Magnetic moments of Sr5V2Mn3O15 (P1)

The starting structure is that of BaMnO3 (R-3m), with the Mn on one of its sites replaced by V, and Ba replaced by Sr.

VASP relaxed the atoms and the lattice in PBE+U, with PBE PAW potentials (O, V_pv, Mn_pv, Sr_sv), a 520 eV cutoff, Gaussian smearing of 0.05 eV, U = 3.25 eV on V d, U = 3.9 eV on Mn d and 5×5×5 k-points along the computed cell's own vectors. r2SCAN was run once at that geometry, with no U, from the same starting spins. The spins are collinear and spin–orbit coupling is left out, so no moment has an orbital part. An atom's moment is the part within a sphere round it, so the atoms' moments needn't add up to the cell's. In a test, such moments on V to Ni lay typically 0.2 to 0.4 μB from measured ordered moments. In a test, a search of spin orders like the one below ended with antiparallel spins for three in four known antiferromagnets, and with parallel ones for seven in eight ferromagnets.

Computing times, on virtual CPUs of a shared Intel Xeon server
Method | k-points | Work | Runs | Total CPU time
PBE+U (VASP) | 5×5×5 | 1 cell of 25 atoms, relaxed | 28 | 68 h
r2SCAN (VASP) | 5×5×5 | 1 cell of 25 atoms, fixed geometry | 1 | 6.9 h
A total includes any relaxation, mostly from another method's geometry, and further runs for band edges, spin states, other properties or references, whose cells and meshes can differ.

The PBE+U formation energy is against the pure elements, each relaxed by the same method but with no U on V or Mn. It includes the fitted corrections of Wang et al. (2021) that the Materials Project uses: −0.687 eV for each O, −1.700 eV for each V and −1.668 eV for each Mn. In a test on known compounds, such values lay typically 0.05 eV per atom from measured enthalpies, and over 0.18 in one case of ten. It doesn't show whether the crystal is stable against other compounds.

The crystal is triclinic (P1). Its 25-atom cell in extended XYZ format, in Å:
25
Lattice="2.7795 4.8634 0.0252 -2.776 4.8613 0.1362 -0.2378 -3.0428 11.8614" pbc="T T T"
O -0.006 4.983 4.673
O -1.311 2.774 4.848
O 1.298 2.794 4.874
O -0.332 1.329 11.59
O -1.463 6.849 0.192
O 1.281 6.805 0.406
O -1.375 4.346 7.164
O 1.176 4.387 7.289
O -0.03 2.106 7.21
O -1.521 2.658 9.432
O -0.306 4.893 9.833
O 1.058 2.757 9.698
O -1.314 3.961 2.268
O 1.242 3.855 2.168
O -0.026 1.706 2.662
V -0.134 2.981 1.034
V -0.367 3.176 10.974
Mn -0.017 3.359 3.537
Mn -0.158 3.561 8.476
Mn -0.033 3.579 6.004
Sr -0.141 0.249 9.24
Sr -0.025 0.266 4.822
Sr -0.346 6.427 11.983
Sr -0.057 6.818 7.19
Sr -0.054 6.574 2.71

Spin moments in μB, in the same order of atoms:
PBE+U: 0.00 0.00 0.00 0.01 0.05 0.03 0.00 0.00 0.00 −0.02 −0.01 0.01 −0.02 0.00 −0.02 −0.98 −1.00 2.99 2.98 −2.98 0.00 0.00 0.00 0.00 0.00
r2SCAN: 0.00 0.00 −0.01 0.03 0.07 0.05 0.00 0.00 −0.01 0.01 0.03 0.04 0.01 0.02 0.01 −0.93 −0.99 2.75 2.74 −2.76 0.00 0.00 0.00 0.00 0.00

Net spin moment of the 25-atom cell: PBE+U gives 1.00 μB, r2SCAN gives 0.99 μB
Formation energy: PBE+U gives −2.642 eV/atom
Volume: PBE+U gives 12.87 Å³ per atom

In PBE+U the state given has antiparallel spins that don't cancel, and a gap at the computed k-points. Its spins started with sizes of 3 μB on V and 5 μB on Mn. The crystal was first relaxed from a start with parallel spins, and two other patterns of signs were then tried at that geometry. The lower lay 18 meV per atom of Mn or V below the first state, so it was relaxed in its turn and was taken further. The first had parallel spins, with a net moment of 11.00 μB for this cell. An order that wasn't tried may lie lower. While the symmetry was kept, the lowest of these states had partly filled d levels and no gap. So it was relaxed again with no symmetry, which lets the d orbitals fill otherwise. That lowered it by 24 meV per atom, and gave the structure and values here. The orders weren't compared again. Any distortions of under 0.02 Å were then averaged out. The crystal started in the space group R-3m and ended in P1. That change may belong to this one state at 0 K, and need not be seen in a sample.